Relaxed structures from a DFT study of interstitial B in HfZrO4 (Cmmm)

They can include metastable forms and reference structures, such as a clean host or a free molecule. Learned potentials proposed many of the starting structures, and made any amorphous part.

A periodic cell (BHf12O48Zr12, charge -3), relaxed in r2SCAN:
73
Lattice="6.855 -6.8707 0 -6.855 -6.8707 0 0 0 -9.7154" pbc="T T T"
Hf 0.009 -13.723 -9.7
O 4.806 -6.91 -9.666
O -4.765 -6.841 -9.707
Hf 0.07 -6.721 -9.674
O 2.074 -6.535 -9.634
O 1.287 -10.628 -9.52
O -1.409 -3.589 -9.537
O 0.041 -8.18 -8.16
O -0.1 -12.445 -8.061
Zr -0.107 -10.312 -8.118
O -3.476 -8.945 -8.124
O 3.351 -8.923 -8.072
Zr -3.412 -6.803 -8.108
Zr 3.43 -6.826 -8.107
O -3.456 -4.749 -8.062
O 3.474 -4.695 -8.072
Zr 0.002 -3.426 -8.105
O 0.026 -1.325 -8.104
O -0.015 -5.559 -8.027
O 1.276 -10.274 -6.481
Hf 3.374 -10.307 -6.479
Hf -3.462 -10.215 -6.478
O -1.405 -10.23 -6.479
Hf 0.021 -6.957 -6.479
O -4.778 -6.862 -6.479
O -2.065 -6.92 -6.477
O 4.771 -6.869 -6.476
Hf 6.84 -6.883 -6.479
O 2.072 -6.832 -6.48
O -1.372 -3.374 -6.479
O 1.342 -3.448 -6.48
O -0.094 -12.444 -4.896
O 3.353 -8.925 -4.889
Zr -3.418 -6.804 -4.851
O -0.011 -5.557 -4.936
O -3.459 -4.748 -4.895
O 3.471 -4.698 -4.885
Zr 0.006 -3.426 -4.852
O 0.025 -1.325 -4.853
Zr -0.106 -10.308 -4.843
O -3.477 -8.944 -4.832
O 0.039 -8.178 -4.799
Zr 3.422 -6.828 -4.846
O 1.285 -10.619 -3.436
O -1.407 -3.593 -3.42
Hf 0.006 -13.723 -3.258
O 4.803 -6.908 -3.291
O -4.767 -6.842 -3.25
Hf 0.064 -6.716 -3.283
O 2.069 -6.536 -3.321
O -1.354 -10.238 -3.183
Hf 3.293 -10.123 -3.162
O -2.047 -6.886 -3.228
Hf 3.363 -3.457 -3.192
O 1.257 -3.43 -3.199
O 0 -12.453 -1.621
Zr 0.212 -10.376 -1.617
O 4.396 -9.171 -1.621
O -3.481 -8.953 -1.622
B 1.967 -8.736 -1.621
O 0.504 -8.19 -1.631
Zr 3.459 -7.084 -1.619
Zr -3.41 -6.813 -1.621
O -0.142 -5.521 -1.619
O -3.481 -4.754 -1.623
O 3.438 -4.75 -1.62
Zr -0.419 -3.321 -1.619
O 0.048 -1.299 -1.621
O -1.354 -10.231 -0.062
Hf 3.292 -10.125 -0.081
Hf 3.358 -3.456 -0.052
O -2.046 -6.89 -0.017
O 1.258 -3.429 -0.042

A periodic cell (BHf24O96Zr24, charge -3), relaxed in r2SCAN:
145
Lattice="-13.71 0 0 -6.855 -6.8707 9.7154 -6.855 6.8707 9.7154" pbc="T T T"
O -2.041 -0.029 0.058
Zr -10.256 0.017 1.611
Zr -3.426 0.03 1.601
O -15.793 0.001 3.248
Hf -13.716 -0.006 3.226
O -11.63 0.009 3.215
O -8.93 -0.023 3.239
Hf -6.845 -0.039 3.26
O -4.778 0.024 3.252
Zr -13.751 -3.42 4.839
Zr -3.429 0.021 4.849
O -13.817 1.29 4.826
O -6.819 1.31 4.824
O -10.31 2.118 4.819
Zr -6.847 -3.42 4.854
O -10.313 -2.088 4.874
O -3.453 -2.09 4.872
O -13.705 -1.327 4.852
O -6.86 -1.311 4.889
Zr -10.297 0.055 4.86
O -17.139 2.142 4.863
Zr -13.821 3.423 4.882
Zr -6.805 3.434 4.887
O -12.416 3.116 6.276
O -8.242 3.286 6.292
O -12.389 -3.454 6.474
Hf -10.3 -3.474 6.505
Hf -17.153 -3.414 6.469
O -15.073 -3.424 6.48
O -8.208 -3.413 6.478
O -5.518 -3.431 6.489
O -15.802 -0.005 6.484
Hf -13.719 -0.002 6.461
O -11.649 0.002 6.468
O -8.95 0.017 6.474
O -4.787 0.037 6.483
Hf -6.87 0.073 6.49
Hf -17.185 3.457 6.496
O -15.063 3.499 6.532
O -5.563 3.465 6.525
Hf -10.4 3.604 6.56
O -13.79 -5.565 8.096
O -6.861 -5.521 8.096
O -10.253 -4.751 8.096
O -17.129 -4.743 8.096
Zr -13.714 -3.43 8.096
Zr -6.89 -3.394 8.097
O -17.157 -2.094 8.096
O -10.306 -2.104 8.096
O -13.73 -1.336 8.096
O -6.849 -1.281 8.096
Zr -17.15 0.017 8.097
Zr -10.298 0.049 8.096
O -13.71 1.267 8.096
O -6.94 1.377 8.096
O -17.143 2.123 8.096
O -10.343 2.113 8.096
Zr -13.476 3.337 8.097
Zr -7.259 3.556 8.095
O -9.303 4.565 8.096
O -17.171 4.787 8.096
B -11.726 4.985 8.098
O -13.207 5.515 8.092
O -6.794 5.593 8.096
Hf -10.401 3.604 9.633
Hf -20.551 -6.839 9.718
O -18.457 -6.829 9.718
O -12.389 -3.454 9.719
Hf -10.301 -3.474 9.688
O -19.228 -3.431 9.704
Hf -17.154 -3.414 9.724
O -15.074 -3.423 9.711
O -8.208 -3.412 9.714
O -18.497 0.037 9.71
O -15.802 -0.005 9.708
Hf -13.719 -0.003 9.73
O -11.649 0.002 9.723
O -8.95 0.017 9.718
Hf -6.87 0.073 9.702
O -19.273 3.464 9.667
Hf -17.186 3.457 9.697
O -15.063 3.499 9.659
O -15.746 6.834 9.697
Hf -13.63 -6.789 9.77
O -11.631 -6.547 9.8
O -12.415 3.113 9.917
O -8.242 3.286 9.899
O -20.564 -5.534 11.341
O -17.13 -4.748 11.327
Zr -20.559 -3.419 11.339
O -17.162 -2.09 11.321
O -10.312 -2.088 11.319
O -20.57 -1.31 11.303
O -13.705 -1.328 11.34
Zr -17.138 0.02 11.344
Zr -10.296 0.055 11.332
O -17.138 2.141 11.329
Zr -20.517 3.434 11.305
Zr -13.821 3.421 11.311
O -17.156 4.78 11.323
O -20.541 5.558 11.322
O -13.664 5.553 11.309
O -13.763 -5.543 11.368
O -10.232 -4.722 11.367
Zr -13.752 -3.421 11.353
O -20.529 1.311 11.368
O -13.818 1.289 11.366
O -10.309 2.118 11.374
O -10.341 4.803 11.37
O -21.94 -3.395 12.911
O -19.251 -3.42 12.946
O -12.366 -3.439 12.912
Hf -10.301 -3.384 12.925
Hf -20.555 -0.039 12.932
O -18.488 0.024 12.94
O -15.793 -0.001 12.945
Hf -10.305 3.438 12.91
Hf -17.161 -3.433 12.998
O -15.07 -3.398 12.95
O -22.64 -0.021 12.954
Hf -13.716 -0.007 12.967
O -11.631 0.009 12.976
O -19.221 3.432 12.994
O -21.924 3.472 12.957
Hf -17.156 3.486 12.983
O -15.084 3.477 12.997
O -12.396 3.45 12.961
O -17.197 -2.068 14.538
O -20.614 1.329 14.538
O -17.087 2.148 14.541
O -10.302 -2.09 14.585
O -20.521 -1.316 14.598
O -13.685 -1.314 14.586
Zr -23.969 0.017 14.581
Zr -17.137 0.03 14.593
O -13.708 1.337 14.567
O -23.986 2.124 14.581
O -15.752 -0.029 16.135
Hf -20.489 0.084 16.138
O -18.488 0.319 16.108
O -22.602 -0.036 16.21
Hf -13.696 0.032 16.19
O -11.603 0.042 16.19
Zr -17.088 -0.217 17.812
Zr -23.962 0.019 17.812

A periodic cell (BHf12O48Zr12, charge -2, atomic moments summing to 0.7 μB), relaxed in r2SCAN:
73
Lattice="6.855 -6.8707 0 -6.855 -6.8707 0 0 0 -9.7154" pbc="T T T"
Hf -0.028 -13.712 -9.668
O -1.316 -10.269 -9.699
O 1.376 -10.3 -9.664
Hf 3.454 -10.207 -9.664
O -4.798 -6.753 -9.667
O -2.077 -6.774 -9.681
Hf 0.024 -6.828 -9.669
O -1.337 -3.424 -9.694
O 1.34 -3.427 -9.686
O 4.759 -6.876 -9.633
O 2.084 -6.834 -9.627
O 3.407 -4.676 -8.239
Zr 0.044 -10.296 -8.058
O -3.456 -8.87 -8.127
O 3.408 -8.938 -8.076
O -0.04 -8.178 -8.117
Zr -3.43 -6.78 -8.063
Zr -0.001 -3.437 -8.064
O 0.057 -1.324 -8.095
O -0.062 -12.418 -8.023
O 0.031 -5.542 -8.008
O -3.445 -4.689 -8.04
Zr 3.409 -6.709 -7.924
O -1.393 -10.103 -6.625
Hf -3.475 -10.137 -6.474
O 2.002 -7.195 -6.455
O 4.828 -7.132 -6.466
O -4.785 -6.825 -6.462
O -1.377 -3.431 -6.457
O 1.273 -10.299 -6.389
Hf 3.337 -10.212 -6.446
Hf -0.015 -6.96 -6.433
O -2.105 -6.851 -6.436
O 1.303 -3.366 -6.438
Hf -0.019 -0.062 -6.433
O 3.343 -5.192 -5.888
O -0.011 -12.457 -4.823
Zr -0.378 -10.39 -4.815
O 3.501 -9.016 -4.776
O -3.589 -8.854 -4.822
O -0.122 -8.221 -4.792
Zr 3.375 -6.941 -4.756
Zr -3.471 -6.789 -4.818
O 0.039 -5.573 -4.843
B 4.1 -4.764 -4.77
O -3.455 -4.716 -4.838
Zr -0.075 -3.461 -4.827
O 0.033 -1.349 -4.791
O 1.289 -10.334 -3.258
Hf 3.353 -10.297 -3.191
Hf -3.408 -10.197 -3.207
Hf -0.028 -6.901 -3.2
O 2.048 -6.878 -3.176
Hf 6.813 -6.9 -3.185
O -4.794 -6.788 -3.18
O -2.102 -6.807 -3.194
O -1.361 -3.454 -3.181
O 1.347 -3.456 -3.236
O 4.793 -7.085 -3.07
O -1.356 -10.022 -3.008
O -0.051 -12.401 -1.59
Zr 0.079 -10.276 -1.58
O 3.344 -8.955 -1.577
O -3.476 -8.862 -1.559
Zr -3.455 -6.796 -1.567
O 0.003 -5.53 -1.598
O -3.442 -4.703 -1.564
O 3.426 -4.699 -1.569
Zr 0.042 -3.433 -1.597
O 0.056 -8.15 -1.544
Zr 3.431 -6.79 -1.53
O 0.06 -1.318 -1.548
Hf -3.382 -10.214 0

A periodic cell (BHf12O48Zr12, charge -5), relaxed in r2SCAN:
73
Lattice="6.855 -6.8707 0 -6.855 -6.8707 0 0 0 -9.7154" pbc="T T T"
O 1.45 -10.26 -9.621
O -1.261 -3.087 -9.559
O -2.119 -7.542 -9.538
Zr 3.376 -6.957 -8.164
O -0.116 -5.512 -8.162
O 3.492 -4.817 -8.174
O -0.018 -12.375 -8.124
Zr 0.052 -10.235 -8.141
O 3.453 -9.012 -8.117
O 0.049 -8.156 -8.075
Zr -3.476 -6.916 -8.15
O -3.337 -4.822 -8.053
Zr 0.134 -3.393 -8.135
O 0.078 -1.263 -8.085
O -3.557 -9.09 -8.038
Hf -0.022 -13.687 -6.503
O -1.313 -10.297 -6.504
O 1.393 -10.319 -6.504
O -4.808 -6.867 -6.501
O -2.085 -6.947 -6.505
O 4.756 -6.882 -6.505
Hf -0.047 -6.819 -6.505
O 2.056 -6.805 -6.504
O 1.402 -3.593 -6.502
Hf 3.484 -3.561 -6.504
Hf -3.343 -3.41 -6.503
O -1.264 -3.374 -6.505
O -3.553 -9.09 -4.969
O -3.329 -4.821 -4.955
O -0.018 -12.375 -4.881
Zr 0.057 -10.235 -4.867
O 3.449 -9.008 -4.899
O 0.045 -8.158 -4.931
Zr -3.472 -6.911 -4.854
Zr 0.131 -3.394 -4.87
O 0.076 -1.265 -4.923
Zr 3.377 -6.956 -4.844
O -0.115 -5.513 -4.846
O 3.495 -4.814 -4.832
O -2.119 -7.539 -3.465
O 1.454 -10.264 -3.383
O -1.261 -3.081 -3.446
Hf 0.008 -13.698 -3.275
O -4.814 -6.888 -3.292
O 2.023 -6.87 -3.267
O 4.755 -6.896 -3.258
Hf -3.341 -10.265 -3.242
O -1.238 -10.309 -3.23
Hf -0.259 -6.855 -3.223
Hf -3.178 -3.705 -3.152
O 1.392 -3.423 -3.24
O -0.01 -12.383 -1.646
Zr 0.352 -10.315 -1.643
O -3.439 -9.015 -1.645
O 3.44 -9.038 -1.644
O 0.115 -8.203 -1.648
Zr 3.327 -6.951 -1.649
Zr -3.213 -6.765 -1.645
O 0.081 -5.416 -1.648
B -1.489 -5.292 -1.646
O -4.088 -4.784 -1.643
O 3.465 -4.774 -1.646
Zr -0.128 -3.304 -1.645
O -0.018 -1.235 -1.644
Hf -3.346 -10.268 -0.052
O -1.242 -10.31 -0.06
Hf -0.264 -6.852 -0.074
Hf -3.184 -3.7 -0.137
O 1.392 -3.426 -0.052
Hf 0.008 -13.696 -0.017
O -4.812 -6.887 0.001
O 2.022 -6.868 -0.025
O 4.754 -6.897 -0.033

A periodic cell (BHf12O48Zr12, charge -5), relaxed in r2SCAN:
73
Lattice="6.855 -6.8707 0 -6.855 -6.8707 0 0 0 -9.7154" pbc="T T T"
O 0.041 -12.461 -8.197
O -3.485 -8.934 -8.155
O -0.062 -5.62 -8.196
O -3.333 -4.695 -8.192
O 3.42 -4.726 -8.197
O 0.083 -1.379 -8.157
Zr 0.021 -10.399 -8.09
O 3.397 -8.954 -8.096
O 0.069 -8.232 -8.097
Zr -3.385 -6.828 -8.108
Zr 3.438 -6.788 -8.095
Zr -0.005 -3.484 -8.112
O -1.412 -10.383 -6.657
O 4.874 -6.79 -6.664
O -4.72 -6.403 -6.671
O 1.321 -3.927 -6.665
O 1.286 -10.315 -6.462
O -2.027 -6.911 -6.533
O 2.179 -6.873 -6.463
Hf 0.1 -6.812 -6.485
Hf -3.487 -3.5 -6.487
O -1.366 -3.408 -6.537
Hf -3.597 -10.134 -6.406
Hf -6.663 -7.052 -6.409
B -5.134 -8.59 -5.248
O -0.043 -12.401 -4.885
Zr -0.381 -10.248 -4.881
O 3.403 -8.992 -4.898
O 0.059 -8.193 -4.898
Zr -3.484 -7.086 -4.918
Zr 3.856 -6.94 -4.881
O 0.008 -5.547 -4.886
O -3.403 -4.769 -4.887
O 3.509 -4.783 -4.891
Zr 0.092 -3.23 -4.921
O -2.55 -9.136 -4.782
O -0.867 -1.171 -4.795
O 1.291 -10.307 -3.324
Hf -6.727 -6.912 -3.327
O 2.172 -6.876 -3.323
Hf 0.074 -6.829 -3.308
Hf -3.467 -3.487 -3.309
Hf 3.335 -3.411 -3.316
O -2.01 -6.89 -3.235
O -1.381 -3.42 -3.236
O -1.371 -10.504 -3.081
O 4.838 -6.686 -3.078
O -4.695 -6.602 -3.15
O 1.305 -3.721 -3.142
Zr 0.069 -10.371 -1.658
O 3.395 -8.951 -1.685
O -3.473 -8.948 -1.709
O 0.068 -8.237 -1.688
Zr -3.346 -6.827 -1.667
Zr 3.393 -6.816 -1.665
Zr -0.049 -3.491 -1.665
O 0.082 -1.369 -1.708
O 0.086 -12.464 -1.626
O -0.011 -5.614 -1.608
O -3.386 -4.702 -1.61
O 3.386 -4.723 -1.62
Hf -3.43 -10.281 -0.02
O -1.337 -10.266 -0.043
O 1.381 -10.313 -0.014
Hf 3.446 -10.2 -0.025
Hf 0.017 -6.988 -0.025
Hf -6.819 -6.904 -0.03
O -4.728 -6.87 -0.043
O -2.035 -6.91 -0.034
O 2.083 -6.874 -0.017
O 4.799 -6.917 -0.044
O -1.357 -3.414 -0.028
O 1.338 -3.447 -0.043

A periodic cell (BHf24O96Zr24, charge -5), relaxed in r2SCAN:
145
Lattice="-13.71 0 0 -6.855 -6.8707 9.7154 -6.855 6.8707 9.7154" pbc="T T T"
O -11.609 -0.004 0.005
O -8.917 -0.026 0.037
O -4.777 0.006 0.028
Zr -10.3 -0.006 1.605
Zr -3.403 0.07 1.613
O -15.794 0.02 3.246
O -11.638 0.023 3.246
O -8.946 -0.018 3.243
O -4.776 0.003 3.23
Hf -13.718 0.053 3.24
Hf -6.855 0.022 3.255
Zr -13.717 -3.41 4.854
O -10.306 -2.137 4.853
O -3.426 -2.093 4.853
O -13.686 -1.299 4.853
O -6.857 -1.344 4.854
Zr -10.276 -0.025 4.854
Zr -3.46 0.06 4.853
O -6.874 1.3 4.855
O -13.805 1.363 4.85
O -10.308 2.098 4.851
O -3.488 2.142 4.857
Hf -17.134 -3.453 6.447
Hf -6.859 0.018 6.447
O -12.453 3.434 6.426
Hf -17.305 3.583 6.401
O -12.355 -3.462 6.457
Hf -10.269 -3.49 6.476
O -8.199 -3.459 6.466
O -15.045 -3.42 6.465
O -5.504 -3.439 6.479
O -15.795 0.021 6.466
O -11.638 0.026 6.458
O -8.948 -0.014 6.466
O -4.779 0.003 6.479
Hf -13.724 0.054 6.477
Hf -10.37 3.417 6.464
O -8.272 3.46 6.501
O -5.588 3.094 6.624
O -15.132 3.275 6.665
O -13.677 -5.563 8.101
O -6.819 -5.58 8.104
O -17.043 -4.698 8.132
O -10.326 -4.732 8.132
Zr -6.87 -3.497 8.097
Zr -13.688 -3.428 8.103
O -17.15 -2.079 8.077
O -10.294 -2.106 8.059
O -6.843 -1.357 8.077
O -13.698 -1.33 8.06
Zr -10.306 -0.007 8.104
Zr -17.124 0.061 8.097
O -13.668 1.295 8.132
O -6.95 1.263 8.132
O -17.176 2.145 8.102
O -10.316 2.127 8.101
Zr -13.673 3.409 8.07
Zr -6.949 3.362 8.066
O -17.207 4.813 8.074
O -10.328 4.773 8.072
O -13.665 5.533 8.072
O -6.784 5.493 8.073
O -19.216 -3.447 9.685
Hf -17.145 -3.367 9.696
O -15.074 -3.417 9.672
O -12.383 -3.433 9.703
O -8.215 -3.413 9.699
Hf -6.848 -0.07 9.696
O -18.488 0.01 9.685
O -15.778 -0.022 9.699
O -11.611 -0.003 9.703
O -8.92 -0.021 9.673
O -19.239 3.439 9.72
O -12.36 3.429 9.743
Hf -17.159 3.467 9.666
O -15.073 3.459 9.72
Hf -10.293 3.51 9.731
Hf -13.699 6.796 9.731
O -8.921 6.845 9.72
Hf -6.833 6.836 9.667
Hf -10.297 -3.408 9.764
Hf -13.696 -0.027 9.765
O -8.221 3.463 9.752
O -20.534 -5.574 11.29
O -13.811 -5.611 11.287
O -17.164 -4.746 11.321
O -10.309 -4.73 11.307
O -17.181 -2.099 11.347
O -10.362 -2.053 11.337
O -13.631 -1.383 11.339
O -20.521 -1.337 11.347
O -20.54 1.31 11.321
O -13.684 1.293 11.308
O -17.168 2.138 11.291
O -10.182 2.175 11.286
Zr -20.547 3.44 11.32
Zr -13.735 3.364 11.327
O -10.295 4.794 11.349
O -13.697 5.512 11.348
Zr -20.536 -3.461 11.362
Zr -13.787 -3.509 11.355
Zr -17.165 0.023 11.361
Zr -10.208 0.073 11.355
O -17.149 4.762 11.357
O -20.554 5.543 11.357
O -12.431 -3.822 12.795
O -21.996 -3.56 12.77
O -15.708 0.123 12.771
O -11.562 0.39 12.798
O -15.12 -3.401 12.923
O -22.583 -0.034 12.922
O -12.363 3.431 12.945
O -19.304 -3.44 12.993
Hf -17.223 -3.45 12.958
Hf -10.471 -3.243 13.044
Hf -13.52 -0.194 13.047
Hf -20.48 0.014 12.958
O -18.398 0.005 12.993
O -19.21 3.413 12.961
Hf -17.129 3.383 12.955
O -15.054 3.415 12.961
Hf -10.283 3.412 12.971
O -21.902 3.451 12.958
B -11.994 -1.718 14.488
Zr -21.023 -3.322 14.575
Zr -13.655 -3.252 14.562
O -23.069 -2.274 14.599
O -17.198 -2.125 14.568
O -20.505 -1.311 14.568
O -14.628 -1.164 14.6
Zr -10.337 -0.183 14.563
Zr -16.682 -0.113 14.575
O -20.541 1.337 14.566
O -13.65 1.294 14.573
O -23.973 2.134 14.571
O -17.044 2.072 14.566
Zr -13.678 3.375 14.568
Hf -13.544 -0.145 16.118
O -18.394 0 16.14
O -22.574 -0.026 16.217
Hf -20.478 0.018 16.179
O -11.55 0.342 16.341
O -15.715 0.16 16.38
Zr -17.174 0.026 17.785
Zr -23.899 0.073 17.782

A periodic cell (BHf12O48Zr12, charge -5), relaxed in r2SCAN:
73
Lattice="6.855 -6.8707 0 -6.855 -6.8707 0 0 0 -9.7154" pbc="T T T"
O 1.374 -10.256 -9.7
Hf 3.47 -10.06 -9.71
Hf -0.007 -7.092 -9.709
O -4.777 -6.861 -9.7
O 2.089 -6.893 -9.699
O 1.388 -3.419 -9.702
O -1.295 -9.513 -9.56
O 4.767 -7.63 -9.563
Zr -0.049 -10.39 -8.168
Zr 3.514 -6.753 -8.176
O -3.45 -8.922 -8.061
Zr -3.452 -6.844 -8.131
O 0.014 -5.576 -8.142
O -3.406 -4.699 -8.142
Zr 0.059 -3.43 -8.133
O 0.062 -1.352 -8.062
O 0.168 -12.463 -7.987
O 3.295 -8.954 -7.976
O 0.176 -8.192 -7.973
O 3.299 -4.681 -7.985
O -1.368 -10.318 -6.505
O 1.332 -10.347 -6.47
Hf 3.382 -10.314 -6.496
Hf -3.45 -10.219 -6.488
Hf -6.795 -6.923 -6.486
O -2.02 -6.825 -6.522
Hf 0.083 -6.827 -6.499
O 2.135 -6.794 -6.471
O 4.831 -6.827 -6.505
O -1.369 -3.45 -6.523
O -4.701 -6.853 -6.438
O 1.312 -3.421 -6.439
O 0.042 -12.429 -4.872
Zr 0.015 -10.313 -4.852
O 3.468 -8.965 -4.874
O -3.392 -8.926 -4.872
O -0.004 -8.181 -4.874
Zr -3.282 -6.836 -4.857
Zr 3.452 -6.824 -4.853
O 3.422 -4.718 -4.873
Zr -0.103 -3.438 -4.859
O 0.005 -1.349 -4.872
O 0.008 -5.531 -4.838
O -3.395 -4.744 -4.839
O -1.39 -10.329 -3.311
O 1.34 -10.291 -3.298
O -4.687 -6.966 -3.34
O 2.126 -6.855 -3.296
O 4.854 -6.825 -3.309
O 1.295 -3.311 -3.337
Hf -3.449 -10.254 -3.248
Hf 3.375 -10.252 -3.204
Hf -6.792 -6.889 -3.249
Hf 0.093 -6.891 -3.204
O -2.034 -6.819 -3.2
O -1.355 -3.457 -3.2
O 0.541 -12.457 -1.803
O 2.934 -4.691 -1.81
O 3.415 -8.913 -1.693
O 0.05 -8.237 -1.695
O -3.406 -8.941 -1.647
Zr -3.513 -6.794 -1.61
O 0.035 -5.592 -1.587
O -3.424 -4.687 -1.589
Zr 0.121 -3.48 -1.61
O 0.019 -1.335 -1.648
Zr -0.181 -10.488 -1.517
Zr 3.645 -6.664 -1.518
B -1.7 -12.008 -0.553
Hf -3.223 -10.394 -0.066
Hf 6.687 -6.751 -0.068
O -2.087 -6.82 -0.028
O -1.304 -3.456 -0.025

A periodic cell (BHf24O96Zr24, charge -5), relaxed in r2SCAN:
145
Lattice="-13.71 0 0 -6.855 -6.8707 9.7154 -6.855 6.8707 9.7154" pbc="T T T"
Zr -3.255 0.2 1.531
Zr -10.316 0.006 1.599
O -13.352 1.226 1.746
Hf -13.634 -0.078 3.226
O -8.9 0.025 3.212
Hf -6.793 0.002 3.24
O -15.723 0.093 3.227
O -4.74 0.051 3.25
O -11.563 -0.105 3.296
O -10.254 -2.088 4.818
O -6.866 -1.328 4.841
Zr -10.196 0.015 4.844
Zr -3.397 0.028 4.806
O -6.854 1.333 4.835
O -10.277 2.115 4.836
Zr -13.798 -3.439 4.873
Zr -6.878 -3.45 4.917
O -17.119 -2.09 4.874
O -13.74 -1.336 4.901
O -13.699 1.308 4.867
O -3.433 2.141 4.865
O -12.427 -3.315 6.419
O -4.75 0.046 6.434
O -12.382 3.404 6.435
O -8.269 -3.515 6.484
O -5.535 -3.47 6.461
Hf -17.198 -3.421 6.481
O -15.087 -3.445 6.505
Hf -10.353 -3.349 6.492
O -15.788 0.022 6.505
Hf -13.712 0.016 6.474
O -11.613 0.031 6.462
O -8.917 0.038 6.499
Hf -6.829 0.007 6.501
Hf -17.128 3.432 6.471
O -15.054 3.426 6.504
Hf -10.302 3.44 6.501
O -8.215 3.412 6.5
O -5.518 3.415 6.463
O -6.736 -1.403 7.928
O -10.399 4.85 7.928
O -10.662 -4.653 7.971
O -13.698 -5.537 8.1
O -17.144 -4.755 8.1
Zr -13.663 -3.429 8.119
O -17.154 -2.108 8.101
O -10.254 -2.039 8.064
O -13.718 -1.304 8.105
Zr -17.196 0.001 8.097
Zr -10.299 0.108 8.104
O -6.843 1.243 8.129
O -13.683 1.34 8.11
O -17.158 2.11 8.111
O -10.287 2.205 8.129
Zr -6.832 3.339 8.103
Zr -13.643 3.45 8.096
O -17.124 4.753 8.103
O -6.882 5.487 8.065
O -13.687 5.557 8.1
Zr -7.042 -3.636 8.195
Hf -13.651 -6.851 9.717
O -11.599 -6.82 9.72
Hf -7.034 -6.839 9.714
B -8.567 -5.148 9.674
O -19.243 -3.472 9.719
Hf -10.099 -3.455 9.715
Hf -17.191 -3.439 9.719
O -15.065 -3.42 9.717
O -12.371 -3.373 9.719
O -8.055 -2.498 9.731
Hf -6.972 -0.451 9.72
O -18.529 -0.099 9.717
O -15.816 0.026 9.716
Hf -13.735 0.002 9.717
O -11.643 0.03 9.716
O -8.951 0.075 9.717
O -19.199 3.423 9.716
Hf -17.106 3.45 9.715
O -15.026 3.424 9.715
O -8.181 3.373 9.717
O -12.313 3.546 9.718
Hf -10.161 3.9 9.721
O -9.079 5.944 9.73
O -18.471 6.817 9.72
O -15.778 6.868 9.715
Zr -20.73 -3.622 11.247
O -13.696 -5.535 11.333
O -17.147 -4.758 11.334
Zr -13.671 -3.426 11.314
O -17.151 -2.11 11.335
O -13.721 -1.303 11.329
Zr -17.193 0 11.341
Zr -10.3 0.11 11.333
O -20.557 1.239 11.3
O -13.687 1.339 11.323
O -17.157 2.109 11.322
O -10.284 2.208 11.302
Zr -20.543 3.339 11.332
Zr -13.649 3.452 11.342
O -17.12 4.751 11.329
O -13.691 5.557 11.335
O -10.254 -2.034 11.372
O -20.59 5.482 11.373
O -10.638 -4.649 11.462
O -20.429 -1.4 11.514
O -10.414 4.85 11.514
O -21.973 -3.513 12.944
O -15.088 -3.446 12.928
Hf -10.352 -3.342 12.94
O -22.624 0.039 12.933
Hf -20.534 0.014 12.936
O -15.786 0.02 12.93
O -21.928 3.409 12.932
O -15.057 3.427 12.93
Hf -10.308 3.435 12.937
O -19.248 -3.473 12.965
Hf -17.196 -3.426 12.957
O -12.425 -3.313 13.012
O -18.456 0.049 12.998
Hf -13.71 0.019 12.961
O -11.613 0.036 12.973
O -19.23 3.413 12.971
Hf -17.132 3.428 12.961
O -12.386 3.401 12.999
Zr -20.588 -3.449 14.524
O -13.733 -1.335 14.535
Zr -13.79 -3.439 14.561
O -23.957 -2.085 14.618
O -17.122 -2.095 14.558
O -20.576 -1.33 14.591
Zr -23.9 0.019 14.589
Zr -17.111 0.026 14.632
O -20.565 1.332 14.599
O -13.699 1.309 14.568
O -23.986 2.118 14.599
O -17.145 2.139 14.566
O -11.561 -0.11 16.133
Hf -13.634 -0.072 16.208
O -22.611 0.025 16.222
Hf -20.5 -0.001 16.195
O -18.452 0.051 16.178
O -15.72 0.09 16.198
O -13.319 1.231 17.686
Zr -24.036 0.011 17.834
Zr -16.944 0.212 17.91

A periodic cell (BHf12O48Zr12, charge -4, atomic moments summing to 0.7 μB), relaxed in r2SCAN:
73
Lattice="6.855 -6.8707 0 -6.855 -6.8707 0 0 0 -9.7154" pbc="T T T"
O -1.411 -3.5 -9.645
O 1.293 -10.714 -9.55
O 2.146 -6.324 -9.525
O -3.463 -8.923 -8.155
O -0.088 -12.506 -8.067
Zr -0.094 -10.384 -8.116
O 3.32 -8.906 -8.095
O 0.106 -8.256 -8.135
Zr -3.358 -6.782 -8.146
Zr 3.523 -6.783 -8.108
O -0.021 -5.602 -8.068
O -3.411 -4.711 -8.095
Zr -0.041 -3.522 -8.126
O 0.034 -1.386 -8.117
O 3.557 -4.655 -8.032
O 1.294 -10.378 -6.49
Hf 3.365 -10.288 -6.488
Hf -3.468 -10.163 -6.488
O -1.384 -10.199 -6.491
O -4.738 -6.853 -6.492
O -2.041 -6.93 -6.49
Hf 0.068 -6.936 -6.492
O 4.833 -6.899 -6.486
O 2.114 -6.803 -6.489
O 1.33 -3.453 -6.489
O -1.381 -3.404 -6.49
Hf 0.061 -0.086 -6.487
O 3.563 -4.657 -4.951
O -0.083 -12.505 -4.908
Zr -0.102 -10.384 -4.862
O 3.327 -8.908 -4.892
Zr 3.517 -6.786 -4.862
O -0.028 -5.598 -4.919
O -3.418 -4.708 -4.884
Zr -0.044 -3.518 -4.852
O 0.033 -1.386 -4.86
O -3.465 -8.922 -4.823
O 0.112 -8.253 -4.842
Zr -3.359 -6.779 -4.834
O 2.14 -6.299 -3.453
O 1.286 -10.697 -3.428
O -4.748 -6.854 -3.253
O -2.024 -6.857 -3.256
O 4.795 -6.89 -3.257
O -1.414 -3.492 -3.33
O -1.369 -10.335 -3.229
Hf 3.222 -10.104 -3.164
Hf 0.226 -6.928 -3.231
O 1.281 -3.462 -3.229
Hf 3.386 -3.466 -3.228
Hf -0.006 -0.059 -3.248
O 0.02 -12.516 -1.632
Zr 0.139 -10.426 -1.629
O -3.442 -8.971 -1.635
O 3.989 -8.968 -1.621
B 1.397 -8.425 -1.635
O -0.178 -8.306 -1.648
Zr 3.184 -6.98 -1.632
Zr -3.343 -6.809 -1.632
O -0.046 -5.575 -1.629
O -3.447 -4.722 -1.635
O 3.434 -4.734 -1.629
Zr -0.228 -3.477 -1.631
O 0.022 -1.378 -1.63
Hf 3.229 -10.119 -0.091
O -1.364 -10.326 -0.034
O -4.746 -6.854 -0.011
O -2.022 -6.865 -0.012
Hf 0.228 -6.939 -0.039
O 4.796 -6.888 -0.002
O 1.284 -3.461 -0.033
Hf 3.387 -3.458 -0.038
Hf -0.007 -0.056 -0.013
